Relaxed structures: WNi4

Films of WNi4 with (101) faces were cut to different thicknesses. Each has the bulk's composition, and bare surfaces. The in-plane lattice was held at the bulk's, and all atoms relaxed.

The (101) surface of WNi4 (I4/m), 6.0 Å film, relaxed in r2SCAN:
10
Lattice="4.3864 0.001 0 -0.7053 4.3293 0 0 0 18.3746" pbc="T T F"
Ni 2.253 3.314 6.623
Ni 0.771 0.074 7.168
W 2.991 1.188 7.752
Ni 0.781 2.315 8.224
Ni 3.017 3.394 8.913
Ni 1.519 0.21 9.462
Ni 3.755 1.289 10.151
W 1.545 2.416 10.623
Ni 3.765 3.529 11.206
Ni 2.283 0.289 11.752

The (101) surface of WNi4 (I4/m), 6.0 Å film, relaxed in PBEsol:
10
Lattice="4.3746 0 0 -0.7043 4.3175 0 0 0 18.3746" pbc="T T F"
Ni 2.249 3.303 6.626
Ni 0.769 0.073 7.169
W 2.983 1.182 7.75
Ni 0.78 2.309 8.229
Ni 3.008 3.383 8.913
Ni 1.515 0.21 9.461
Ni 3.743 1.284 10.145
W 1.54 2.411 10.625
Ni 3.754 3.52 11.205
Ni 2.274 0.29 11.749

The (101) surface of WNi4 (I4/m), 6.0 Å film, relaxed in r2SCAN+rVV10:
10
Lattice="4.3726 0.0007 0 -0.7034 4.3156 0 0 0 18.3746" pbc="T T F"
Ni 2.246 3.298 6.622
Ni 0.769 0.072 7.17
W 2.983 1.184 7.751
Ni 0.779 2.308 8.228
Ni 3.008 3.383 8.913
Ni 1.514 0.209 9.461
Ni 3.742 1.284 10.147
W 1.539 2.408 10.624
Ni 3.752 3.52 11.205
Ni 2.276 0.294 11.753

The (101) surface of WNi4 (I4/m), 9.0 Å film, relaxed in r2SCAN:
15
Lattice="4.3864 0.001 0 -0.7053 4.3293 0 0 0 21.359" pbc="T T F"
Ni 2.283 3.311 6.612
Ni 0.778 0.069 7.179
W 2.976 1.181 7.748
Ni 0.781 2.318 8.21
Ni 3.024 3.394 8.917
Ni 1.537 0.191 9.488
Ni 3.743 1.294 10.073
W 1.562 2.402 10.679
Ni 3.767 3.511 11.286
Ni 2.292 0.284 11.871
Ni 0.1 1.41 12.442
Ni 2.343 2.486 13.149
W 0.148 3.624 13.611
Ni 3.051 0.406 14.18
Ni 0.841 1.494 14.747

The (101) surface of WNi4 (I4/m), 9.0 Å film, relaxed in PBEsol:
15
Lattice="4.3746 0 0 -0.7043 4.3175 0 0 0 21.359" pbc="T T F"
Ni 2.278 3.297 6.62
Ni 0.778 0.068 7.182
W 2.97 1.175 7.749
Ni 0.782 2.31 8.22
Ni 3.017 3.384 8.92
Ni 1.534 0.19 9.489
Ni 3.733 1.289 10.075
W 1.557 2.395 10.679
Ni 3.756 3.501 11.284
Ni 2.285 0.283 11.87
Ni 0.097 1.407 12.439
Ni 2.333 2.48 13.139
W 0.144 3.615 13.61
Ni 3.04 0.405 14.177
Ni 0.836 1.493 14.739

The (101) surface of WNi4 (I4/m), 9.0 Å film, relaxed in r2SCAN+rVV10:
15
Lattice="4.3726 0.0007 0 -0.7034 4.3156 0 0 0 21.359" pbc="T T F"
Ni 2.276 3.294 6.616
Ni 0.778 0.067 7.183
W 2.969 1.176 7.752
Ni 0.78 2.31 8.218
Ni 3.016 3.383 8.921
Ni 1.531 0.189 9.49
Ni 3.731 1.288 10.075
W 1.557 2.394 10.679
Ni 3.755 3.502 11.284
Ni 2.285 0.284 11.869
Ni 0.097 1.405 12.438
Ni 2.333 2.478 13.141
W 0.145 3.613 13.607
Ni 3.039 0.406 14.176
Ni 0.837 1.495 14.743

The (101) surface of WNi4 (I4/m), 11.9 Å film, relaxed in r2SCAN:
20
Lattice="4.3864 0.001 0 -0.7053 4.3293 0 0 0 24.3434" pbc="T T F"
Ni 2.283 3.315 6.607
Ni 0.781 0.071 7.171
W 2.975 1.184 7.752
Ni 0.779 2.318 8.195
Ni 3.026 3.397 8.908
Ni 1.536 0.192 9.487
Ni 3.745 1.293 10.074
W 1.562 2.405 10.681
Ni 3.776 3.508 11.28
Ni 2.3 0.288 11.879
Ni 0.117 1.388 12.464
Ni 2.322 2.497 13.064
W 0.149 3.6 13.663
Ni 3.058 0.384 14.27
Ni 0.881 1.483 14.856
Ni 3.072 2.608 15.435
Ni 0.932 3.686 16.148
W 3.828 0.493 16.591
Ni 1.636 1.604 17.172
Ni 3.815 2.691 17.736

The (101) surface of WNi4 (I4/m), 11.9 Å film, relaxed in PBEsol:
20
Lattice="4.3746 0 0 -0.7043 4.3175 0 0 0 24.3434" pbc="T T F"
Ni 2.281 3.3 6.617
Ni 0.783 0.069 7.178
W 2.971 1.177 7.755
Ni 0.782 2.31 8.208
Ni 3.02 3.385 8.914
Ni 1.534 0.189 9.491
Ni 3.736 1.287 10.078
W 1.56 2.396 10.682
Ni 3.766 3.497 11.281
Ni 2.293 0.287 11.879
Ni 0.116 1.384 12.464
Ni 2.314 2.491 13.062
W 0.146 3.591 13.661
Ni 3.048 0.384 14.265
Ni 0.876 1.481 14.852
Ni 3.06 2.603 15.429
Ni 0.924 3.678 16.136
W 3.813 0.494 16.588
Ni 1.627 1.602 17.166
Ni 3.799 2.688 17.726

The (101) surface of WNi4 (I4/m), 11.9 Å film, relaxed in r2SCAN+rVV10:
20
Lattice="4.3726 0.0007 0 -0.7034 4.3156 0 0 0 24.3434" pbc="T T F"
Ni 2.277 3.298 6.614
Ni 0.781 0.068 7.18
W 2.968 1.178 7.76
Ni 0.779 2.311 8.207
Ni 3.018 3.386 8.917
Ni 1.531 0.19 9.493
Ni 3.734 1.286 10.08
W 1.558 2.397 10.684
Ni 3.764 3.498 11.281
Ni 2.294 0.287 11.88
Ni 0.115 1.383 12.463
Ni 2.314 2.488 13.062
W 0.148 3.589 13.659
Ni 3.048 0.385 14.263
Ni 0.878 1.48 14.85
Ni 3.06 2.601 15.427
Ni 0.927 3.675 16.136
W 3.813 0.492 16.584
Ni 1.628 1.602 17.164
Ni 3.801 2.689 17.729
